Relaxed structures: SrPd2In

One point defect at a time was put into SrPd2In: Pd vacancy; Sr interstitial. The perfect cell has 32 atoms. Its lattice was held, and the atoms relaxed.

SrPd2In (R-3m), relaxed in r2SCAN+D3(BJ):
{"group": "R-3m", "cell": {"a": 4.605, "c": 15.203}, "sites": [["In", "3b", 0, 0, 0.5], ["Pd", "6c", 0, 0, 0.2], ["Sr", "3a", 0, 0, 0]]}

A neutral Pd vacancy in SrPd2In (R-3m), 32-atom cell, relaxed in r2SCAN:
{"group": "R3m", "cell": {"a": 9.254, "c": 30.958}, "sites": [["In", "3a", 0, 0, 0.249], ["In", "3a", 0, 0, 0.7521], ["In", "9b", 0.0005, 0.5002, 0.2505], ["In", "9b", 0.0039, 0.5019, 0.7481], ["Pd", "3a", 0, 0, 0.3988], ["Pd", "3a", 0, 0, 0.5987], ["Pd", "3a", 0, 0, 0.903], ["Pd", "9b", 0.0002, 0.5001, 0.8999], ["Pd", "9b", 0.0021, 0.501, 0.0987], ["Pd", "9b", 0.1669, 0.3337, 0.7351], ["Pd", "9b", 0.167, 0.334, 0.9327], ["Sr", "3a", 0, 0, 0.0038], ["Sr", "3a", 0, 0, 0.4989], ["Sr", "9b", 0.0007, 0.5003, 0.9996], ["Sr", "9b", 0.0082, 0.5041, 0.5007]]}

A neutral Pd vacancy in SrPd2In (R-3m), 32-atom cell, relaxed in PBEsol:
{"group": "R3m", "cell": {"a": 9.192, "c": 30.461}, "sites": [["In", "3a", 0, 0, 0.2499], ["In", "3a", 0, 0, 0.7528], ["In", "9b", 0.0004, 0.5002, 0.2504], ["In", "9b", 0.0046, 0.5023, 0.748], ["Pd", "3a", 0, 0, 0.3983], ["Pd", "3a", 0, 0, 0.5987], ["Pd", "3a", 0, 0, 0.9026], ["Pd", "9b", 0.0005, 0.5002, 0.8997], ["Pd", "9b", 0.0005, 0.5003, 0.4013], ["Pd", "9b", 0.0026, 0.5013, 0.099], ["Pd", "9b", 0.1669, 0.3337, 0.9331], ["Sr", "3a", 0, 0, 0.0037], ["Sr", "3a", 0, 0, 0.4988], ["Sr", "9b", 0.0075, 0.5038, 0.5007], ["Sr", "9b", 0.1667, 0.3335, 0.333]]}

A neutral Pd vacancy in SrPd2In (R-3m), 32-atom cell, relaxed in r2SCAN+D3(BJ):
{"group": "R3m", "cell": {"a": 9.209, "c": 30.406}, "sites": [["In", "3a", 0, 0, 0.2493], ["In", "3a", 0, 0, 0.7522], ["In", "9b", 0.0004, 0.5002, 0.2504], ["In", "9b", 0.0043, 0.5022, 0.7483], ["Pd", "3a", 0, 0, 0.3978], ["Pd", "3a", 0, 0, 0.5997], ["Pd", "3a", 0, 0, 0.9021], ["Pd", "9b", 0.0002, 0.5001, 0.8989], ["Pd", "9b", 0.0024, 0.5012, 0.0997], ["Pd", "9b", 0.1668, 0.3336, 0.7342], ["Pd", "9b", 0.1669, 0.3339, 0.9337], ["Sr", "3a", 0, 0, 0.0039], ["Sr", "3a", 0, 0, 0.4989], ["Sr", "9b", 0.0003, 0.5001, 0.9997], ["Sr", "9b", 0.0064, 0.5032, 0.5006]]}

A neutral Sr interstitial in SrPd2In (R-3m), 32-atom cell, relaxed in r2SCAN:
33
Lattice="-9.2543 0 0 4.6272 -8.0145 0 4.6272 2.6715 10.3193" pbc="T T T"
Sr -2.332 -3.996 0.045
In -6.959 -1.325 1.226
Pd 2.295 -6.668 2.125
Pd -2.332 -6.728 2.184
Pd -4.698 -2.631 2.185
Pd 0.033 -2.631 2.184
In -0.014 -5.335 2.656
In 4.604 -5.335 2.657
In -2.332 -1.319 2.657
Pd -2.332 -3.997 3.102
Pd 2.295 -3.982 3.067
Pd -4.658 0.004 3.067
Pd -0.006 0.004 3.066
Sr 2.295 -1.325 4.311
Sr -2.332 1.346 5.236
Sr -2.332 -6.256 5.287
Sr -4.289 -2.867 5.287
Sr -0.375 -2.867 5.287
Pd -0.011 -5.337 7.294
Pd 4.601 -5.337 7.294
Pd -2.332 -1.316 7.294
Pd 2.295 -1.325 7.274
In 2.295 -4.026 7.746
In -4.62 0.026 7.746
In -0.044 0.026 7.746
In 6.922 -3.996 7.89
Pd 0.011 -2.644 8.275
Pd 4.579 -2.644 8.276
Pd 2.295 1.312 8.275
Pd -2.332 1.346 8.645
Sr 4.827 -5.207 10.317
Sr 9.017 -5.206 10.317
Sr 6.923 -1.577 10.317

A neutral Sr interstitial in SrPd2In (R-3m), 32-atom cell, relaxed in PBEsol:
33
Lattice="-9.1921 0 0 4.5961 -7.9606 0 4.5961 2.6535 10.1537" pbc="T T T"
Sr 4.363 -7.826 -0.001
Sr -2.318 -3.969 0.051
In -6.913 -1.316 1.217
Pd -2.318 -6.679 2.138
Pd 2.279 -6.623 2.087
Pd -4.663 -2.615 2.139
Pd 0.029 -2.614 2.138
In -0.012 -5.3 2.605
In 4.569 -5.3 2.61
In -2.318 -1.307 2.61
Pd 2.278 -3.942 3.023
Pd -4.639 -0.002 3.023
Pd 0.004 -0.002 3.024
Pd -2.317 -3.969 3.052
Sr 2.279 -1.316 4.283
Sr -2.315 -6.21 5.191
Sr -0.376 -2.85 5.191
Sr -4.257 -2.849 5.193
Sr -2.317 1.338 5.152
Pd -0.013 -5.3 7.163
Pd 4.574 -5.299 7.162
Pd -2.316 -1.312 7.162
Pd 2.281 -1.317 7.187
In 2.281 -4.003 7.626
In -4.585 0.026 7.626
In -0.046 0.026 7.624
In 6.877 -3.97 7.768
Pd 0.009 -2.628 8.149
Pd 2.281 1.306 8.149
Pd 4.552 -2.628 8.151
Pd -2.316 1.337 8.491
Sr 4.793 -5.174 10.151
Sr 6.877 -1.564 10.151

A neutral Sr interstitial in SrPd2In (R-3m), 32-atom cell, relaxed in r2SCAN+D3(BJ):
33
Lattice="-9.2095 0 0 4.6047 -7.9756 0 4.6047 2.6585 10.1355" pbc="T T T"
Sr 0.197 -7.842 0
Sr 4.371 -7.841 0
Sr 2.285 -4.226 0
Sr -2.322 -3.977 0.055
In -6.926 -1.319 1.198
Pd -2.321 -6.692 2.114
Pd 2.284 -6.636 2.063
Pd -4.673 -2.619 2.115
Pd 0.03 -2.619 2.114
In -0.012 -5.31 2.605
In 4.579 -5.31 2.609
In -2.321 -1.31 2.609
Pd 2.283 -3.959 3.046
Pd -4.64 0.002 3.046
Pd -0.003 0.002 3.045
Pd -2.321 -3.977 3.058
Sr 2.283 -1.318 4.271
Sr -2.321 1.34 5.137
Sr -2.32 -6.234 5.183
Sr -4.276 -2.849 5.183
Sr -0.366 -2.849 5.183
Pd -0.012 -5.31 7.134
Pd 4.58 -5.31 7.134
Pd -2.321 -1.312 7.134
Pd 2.284 -1.319 7.166
In 2.284 -4.009 7.604
In -4.595 0.026 7.604
In -0.046 0.027 7.604
In 6.889 -3.977 7.75
Pd 0.011 -2.632 8.155
Pd 4.558 -2.631 8.157
Pd 2.284 1.307 8.155
Pd -2.321 1.34 8.485
